Relaxed structures: Sr2ZrPt3Sb4

Biaxial strain was applied to Sr2ZrPt3Sb4 in the (001) plane. Positive strain is tensile. The atoms and the rest of the lattice relaxed, so that the only stress is the imposed one.

Sr2ZrPt3Sb4 (P-4m2), relaxed in r2SCAN (our DFT code):
{"group": "P-4m2", "cell": {"a": 4.614, "c": 11.451}, "sites": [["Pt", "1b", 0.5, 0.5, 0], ["Pt", "2g", 0, 0.5, 0.6221], ["Sb", "1c", 0.5, 0.5, 0.5], ["Sb", "1d", 0, 0, 0.5], ["Sb", "2g", 0, 0.5, 0.8564], ["Sr", "2g", 0, 0.5, 0.2633], ["Zr", "1a", 0, 0, 0]]}

Sr2ZrPt3Sb4 (P-4m2), relaxed in LDA+SOC (our DFT code):
{"group": "P-4m2", "cell": {"a": 4.537, "c": 11.264}, "sites": [["Pt", "1b", 0.5, 0.5, 0], ["Pt", "2g", 0, 0.5, 0.6233], ["Sb", "1c", 0.5, 0.5, 0.5], ["Sb", "1d", 0, 0, 0.5], ["Sb", "2g", 0, 0.5, 0.8563], ["Sr", "2g", 0, 0.5, 0.2619], ["Zr", "1a", 0, 0, 0]]}

Sr2ZrPt3Sb4 (P-4m2), relaxed in TM (VASP):
{"group": "P-4m2", "cell": {"a": 4.562, "c": 11.423}, "sites": [["Pt", "1b", 0.5, 0.5, 0], ["Pt", "2g", 0, 0.5, 0.6236], ["Sb", "1c", 0.5, 0.5, 0.5], ["Sb", "1d", 0, 0, 0.5], ["Sb", "2g", 0, 0.5, 0.8556], ["Sr", "2g", 0, 0.5, 0.2621], ["Zr", "1a", 0, 0, 0]]}

Sr2ZrPt3Sb4 (P-4m2), -2.4% biaxial strain in the (001) plane, relaxed in r2SCAN (our DFT code):
{"group": "P-4m2", "cell": {"a": 4.503, "c": 11.779}, "sites": [["Pt", "1b", 0.5, 0.5, 0], ["Pt", "2g", 0, 0.5, 0.6277], ["Sb", "1c", 0.5, 0.5, 0.5], ["Sb", "1d", 0, 0, 0.5], ["Sb", "2g", 0, 0.5, 0.8545], ["Sr", "2g", 0, 0.5, 0.2622], ["Zr", "1a", 0, 0, 0]]}

Sr2ZrPt3Sb4 (P-4m2), -2.4% biaxial strain in the (001) plane, relaxed in PBEsol (VASP):
{"group": "P-4m2", "cell": {"a": 4.461, "c": 11.742}, "sites": [["Pt", "1b", 0.5, 0.5, 0], ["Pt", "2g", 0, 0.5, 0.6296], ["Sb", "1c", 0.5, 0.5, 0.5], ["Sb", "1d", 0, 0, 0.5], ["Sb", "2g", 0, 0.5, 0.8549], ["Sr", "2g", 0, 0.5, 0.2605], ["Zr", "1a", 0, 0, 0]]}

Sr2ZrPt3Sb4 (P-4m2), -2.4% biaxial strain in the (001) plane, relaxed in LDA+SOC (our DFT code):
{"group": "P-4m2", "cell": {"a": 4.428, "c": 11.613}, "sites": [["Pt", "1b", 0.5, 0.5, 0], ["Pt", "2g", 0, 0.5, 0.6291], ["Sb", "1c", 0.5, 0.5, 0.5], ["Sb", "1d", 0, 0, 0.5], ["Sb", "2g", 0, 0.5, 0.8546], ["Sr", "2g", 0, 0.5, 0.2602], ["Zr", "1a", 0, 0, 0]]}

Sr2ZrPt3Sb4 (P-4m2), -2.4% biaxial strain in the (001) plane, relaxed in TM (VASP):
{"group": "P-4m2", "cell": {"a": 4.452, "c": 11.761}, "sites": [["Pt", "1b", 0.5, 0.5, 0], ["Pt", "2g", 0, 0.5, 0.6291], ["Sb", "1c", 0.5, 0.5, 0.5], ["Sb", "1d", 0, 0, 0.5], ["Sb", "2g", 0, 0.5, 0.8539], ["Sr", "2g", 0, 0.5, 0.261], ["Zr", "1a", 0, 0, 0]]}

Sr2ZrPt3Sb4 (P-4m2), -1.2% biaxial strain in the (001) plane, relaxed in r2SCAN (our DFT code):
{"group": "P-4m2", "cell": {"a": 4.559, "c": 11.614}, "sites": [["Pt", "1b", 0.5, 0.5, 0], ["Pt", "2g", 0, 0.5, 0.6249], ["Sb", "1c", 0.5, 0.5, 0.5], ["Sb", "1d", 0, 0, 0.5], ["Sb", "2g", 0, 0.5, 0.8555], ["Sr", "2g", 0, 0.5, 0.2627], ["Zr", "1a", 0, 0, 0]]}

Sr2ZrPt3Sb4 (P-4m2), -1.2% biaxial strain in the (001) plane, relaxed in PBEsol (VASP):
{"group": "P-4m2", "cell": {"a": 4.516, "c": 11.569}, "sites": [["Pt", "1b", 0.5, 0.5, 0], ["Pt", "2g", 0, 0.5, 0.6268], ["Sb", "1c", 0.5, 0.5, 0.5], ["Sb", "1d", 0, 0, 0.5], ["Sb", "2g", 0, 0.5, 0.8558], ["Sr", "2g", 0, 0.5, 0.2609], ["Zr", "1a", 0, 0, 0]]}

Sr2ZrPt3Sb4 (P-4m2), -1.2% biaxial strain in the (001) plane, relaxed in LDA+SOC (our DFT code):
{"group": "P-4m2", "cell": {"a": 4.482, "c": 11.436}, "sites": [["Pt", "1b", 0.5, 0.5, 0], ["Pt", "2g", 0, 0.5, 0.6262], ["Sb", "1c", 0.5, 0.5, 0.5], ["Sb", "1d", 0, 0, 0.5], ["Sb", "2g", 0, 0.5, 0.8555], ["Sr", "2g", 0, 0.5, 0.261], ["Zr", "1a", 0, 0, 0]]}

Sr2ZrPt3Sb4 (P-4m2), -1.2% biaxial strain in the (001) plane, relaxed in TM (VASP):
{"group": "P-4m2", "cell": {"a": 4.507, "c": 11.589}, "sites": [["Pt", "1b", 0.5, 0.5, 0], ["Pt", "2g", 0, 0.5, 0.6263], ["Sb", "1c", 0.5, 0.5, 0.5], ["Sb", "1d", 0, 0, 0.5], ["Sb", "2g", 0, 0.5, 0.8547], ["Sr", "2g", 0, 0.5, 0.2615], ["Zr", "1a", 0, 0, 0]]}

Sr2ZrPt3Sb4 (P-4m2), +1.2% biaxial strain in the (001) plane, relaxed in r2SCAN (our DFT code):
{"group": "P-4m2", "cell": {"a": 4.669, "c": 11.291}, "sites": [["Pt", "1b", 0.5, 0.5, 0], ["Pt", "2g", 0, 0.5, 0.6193], ["Sb", "1c", 0.5, 0.5, 0.5], ["Sb", "1d", 0, 0, 0.5], ["Sb", "2g", 0, 0.5, 0.8574], ["Sr", "2g", 0, 0.5, 0.264], ["Zr", "1a", 0, 0, 0]]}

Sr2ZrPt3Sb4 (P-4m2), +1.2% biaxial strain in the (001) plane, relaxed in PBEsol (VASP):
{"group": "P-4m2", "cell": {"a": 4.625, "c": 11.245}, "sites": [["Pt", "1b", 0.5, 0.5, 0], ["Pt", "2g", 0, 0.5, 0.6215], ["Sb", "1c", 0.5, 0.5, 0.5], ["Sb", "1d", 0, 0, 0.5], ["Sb", "2g", 0, 0.5, 0.8577], ["Sr", "2g", 0, 0.5, 0.2619], ["Zr", "1a", 0, 0, 0]]}

Sr2ZrPt3Sb4 (P-4m2), +1.2% biaxial strain in the (001) plane, relaxed in LDA+SOC (our DFT code):
{"group": "P-4m2", "cell": {"a": 4.591, "c": 11.099}, "sites": [["Pt", "1b", 0.5, 0.5, 0], ["Pt", "2g", 0, 0.5, 0.6204], ["Sb", "1c", 0.5, 0.5, 0.5], ["Sb", "1d", 0, 0, 0.5], ["Sb", "2g", 0, 0.5, 0.8572], ["Sr", "2g", 0, 0.5, 0.2628], ["Zr", "1a", 0, 0, 0]]}

Sr2ZrPt3Sb4 (P-4m2), +1.2% biaxial strain in the (001) plane, relaxed in TM (VASP):
{"group": "P-4m2", "cell": {"a": 4.616, "c": 11.259}, "sites": [["Pt", "1b", 0.5, 0.5, 0], ["Pt", "2g", 0, 0.5, 0.6208], ["Sb", "1c", 0.5, 0.5, 0.5], ["Sb", "1d", 0, 0, 0.5], ["Sb", "2g", 0, 0.5, 0.8565], ["Sr", "2g", 0, 0.5, 0.2627], ["Zr", "1a", 0, 0, 0]]}

Sr2ZrPt3Sb4 (P-4m2), +2.4% biaxial strain in the (001) plane, relaxed in r2SCAN (our DFT code):
{"group": "P-4m2", "cell": {"a": 4.725, "c": 11.13}, "sites": [["Pt", "1b", 0.5, 0.5, 0], ["Pt", "2g", 0, 0.5, 0.6162], ["Sb", "1c", 0.5, 0.5, 0.5], ["Sb", "1d", 0, 0, 0.5], ["Sb", "2g", 0, 0.5, 0.8583], ["Sr", "2g", 0, 0.5, 0.265], ["Zr", "1a", 0, 0, 0]]}

Sr2ZrPt3Sb4 (P-4m2), +2.4% biaxial strain in the (001) plane, relaxed in PBEsol (VASP):
{"group": "P-4m2", "cell": {"a": 4.68, "c": 11.084}, "sites": [["Pt", "1b", 0.5, 0.5, 0], ["Pt", "2g", 0, 0.5, 0.6186], ["Sb", "1c", 0.5, 0.5, 0.5], ["Sb", "1d", 0, 0, 0.5], ["Sb", "2g", 0, 0.5, 0.8586], ["Sr", "2g", 0, 0.5, 0.2627], ["Zr", "1a", 0, 0, 0]]}

Sr2ZrPt3Sb4 (P-4m2), +2.4% biaxial strain in the (001) plane, relaxed in LDA+SOC (our DFT code):
{"group": "P-4m2", "cell": {"a": 4.645, "c": 10.941}, "sites": [["Pt", "1b", 0.5, 0.5, 0], ["Pt", "2g", 0, 0.5, 0.6177], ["Sb", "1c", 0.5, 0.5, 0.5], ["Sb", "1d", 0, 0, 0.5], ["Sb", "2g", 0, 0.5, 0.8582], ["Sr", "2g", 0, 0.5, 0.2637], ["Zr", "1a", 0, 0, 0]]}

Sr2ZrPt3Sb4 (P-4m2), +2.4% biaxial strain in the (001) plane, relaxed in TM (VASP):
{"group": "P-4m2", "cell": {"a": 4.671, "c": 11.095}, "sites": [["Pt", "1b", 0.5, 0.5, 0], ["Pt", "2g", 0, 0.5, 0.6178], ["Sb", "1c", 0.5, 0.5, 0.5], ["Sb", "1d", 0, 0, 0.5], ["Sb", "2g", 0, 0.5, 0.8574], ["Sr", "2g", 0, 0.5, 0.2634], ["Zr", "1a", 0, 0, 0]]}

Sr2ZrPt3Sb4 (P-4m2), +2.4% biaxial strain in the (001) plane, other dimensions held, relaxed in r2SCAN (our DFT code):
{"group": "P-4m2", "cell": {"a": 4.725, "c": 11.451}, "sites": [["Pt", "1b", 0.5, 0.5, 0], ["Pt", "2g", 0, 0.5, 0.6179], ["Sb", "1c", 0.5, 0.5, 0.5], ["Sb", "1d", 0, 0, 0.5], ["Sb", "2g", 0, 0.5, 0.8579], ["Sr", "2g", 0, 0.5, 0.2655], ["Zr", "1a", 0, 0, 0]]}

Sr2ZrPt3Sb4 (P-4m2), +2.4% biaxial strain in the (001) plane, other dimensions held, relaxed in PBEsol (VASP):
{"group": "P-4m2", "cell": {"a": 4.68, "c": 11.405}, "sites": [["Pt", "1b", 0.5, 0.5, 0], ["Pt", "2g", 0, 0.5, 0.6205], ["Sb", "1c", 0.5, 0.5, 0.5], ["Sb", "1d", 0, 0, 0.5], ["Sb", "2g", 0, 0.5, 0.8581], ["Sr", "2g", 0, 0.5, 0.2631], ["Zr", "1a", 0, 0, 0]]}

Sr2ZrPt3Sb4 (P-4m2), +2.4% biaxial strain in the (001) plane, other dimensions held, relaxed in LDA+SOC (our DFT code):
{"group": "P-4m2", "cell": {"a": 4.645, "c": 11.264}, "sites": [["Pt", "1b", 0.5, 0.5, 0], ["Pt", "2g", 0, 0.5, 0.6194], ["Sb", "1c", 0.5, 0.5, 0.5], ["Sb", "1d", 0, 0, 0.5], ["Sb", "2g", 0, 0.5, 0.8576], ["Sr", "2g", 0, 0.5, 0.2641], ["Zr", "1a", 0, 0, 0]]}

Sr2ZrPt3Sb4 (P-4m2), +2.4% biaxial strain in the (001) plane, other dimensions held, relaxed in TM (VASP):
{"group": "P-4m2", "cell": {"a": 4.671, "c": 11.422}, "sites": [["Pt", "1b", 0.5, 0.5, 0], ["Pt", "2g", 0, 0.5, 0.6197], ["Sb", "1c", 0.5, 0.5, 0.5], ["Sb", "1d", 0, 0, 0.5], ["Sb", "2g", 0, 0.5, 0.8569], ["Sr", "2g", 0, 0.5, 0.2638], ["Zr", "1a", 0, 0, 0]]}
